Trigonal Pb2SnNb3O9 from first principles

This crystal was modelled from Pb2SnTi3O9 (P-3m1; itself made from PbTiO3 by substitution) by replacing Ti by Nb.

Method
r2SCAN: meta-GGA DFT (our DFT code), gave the structure
PBEsol: plane-wave DFT (our DFT code), relaxed for itself
SevenNet-0: machine-learned potential, relaxed for itself

Computing times, on virtual CPUs of a shared Intel Xeon (Granite Rapids) server
Method | k-points | One run
r2SCAN (our DFT code) | 7×7×5 | 2.1 min on 1 CPU
r2SCAN (VASP) | 7×7×5 | not given
PBEsol (our DFT code) | 7×7×5 | 1.8 min on 1 CPU
r2SCAN+rVV10 (our DFT code) | 7×7×5 | 64 s on 1 CPU
SevenNet-0 | n/a | under 1 s on 1 CPU
One run is the wall time to compute the 15-atom cell from scratch, at fixed geometry with those k-points, plus any analysis of its bands, orbitals and charges, which differs between methods.

A machine-learned potential finds that this structure, once disturbed, distorts and gains at least 9 meV per atom. The density of states is a broadened average over interpolated bands, and can be 20% or more from the value at the Fermi level itself.

Structure
{"space_group": "P-3m1 (No. 164)", "abc_angstrom": [5.744, 5.744, 6.994], "angles": [90, 90, 120], "sites": [["O", "6i", 0.3331, 0.1666, 0.1669], ["O", "3f", 0, 0.5, 0.5], ["Nb", "2d", 0.6667, 0.3333, 0.3334], ["Nb", "1a", 0, 0, 0], ["Sn", "1b", 0, 0, 0.5], ["Pb", "2d", 0.3333, 0.6667, 0.1694]]}

Properties
Formation energy (eV/atom): r2SCAN gives −2.116, PBEsol gives −2.027, SevenNet-0 gives −1.920
Volume per atom (Å³): r2SCAN gives 13.32, PBEsol gives 13.13, SevenNet-0 gives 13.88
Bulk modulus (GPa): PBEsol gives 195
Density of states within 0.4 eV of E_F (states/eV per atom): r2SCAN gives 0.36, PBEsol gives 0.36
Shear modulus (GPa): PBEsol gives 36
Debye temperature from elasticity (K): PBEsol gives 302

It has no band gap in r2SCAN, and the states at the Fermi level are mainly Nb d.

Stability
At 0 K, PBEsol finds it unstable, with imaginary vibration at the zone centre (down to 62i cm⁻¹).